Relaxed structures: LuAgPF

In LuAgPF, every Ag atom was replaced by Cu, In or Au. Each began in the structure of LuAgPF, and the atoms and the lattice relaxed within its symmetry.

LuAgPF (R3m), unstable to distortion according to a learned potential, relaxed in PBE (VASP):
{"group": "R3m", "cell": {"a": 4.143, "c": 13.75}, "sites": [["Ag", "3a", 0, 0, 0.7247], ["F", "3a", 0, 0, 0.5286], ["Lu", "3a", 0, 0, 0.2307], ["P", "3a", 0, 0, 0.016]]}

LuInPF (R3m), held on the lattice of LuAgPF, relaxed in PBE (VASP):
{"group": "R3m", "cell": {"a": 4.144, "c": 13.746}, "sites": [["F", "3a", 0, 0, 0.4676], ["In", "3a", 0, 0, 0.2549], ["Lu", "3a", 0, 0, 0.7814], ["P", "3a", 0, 0, 0.9961]]}
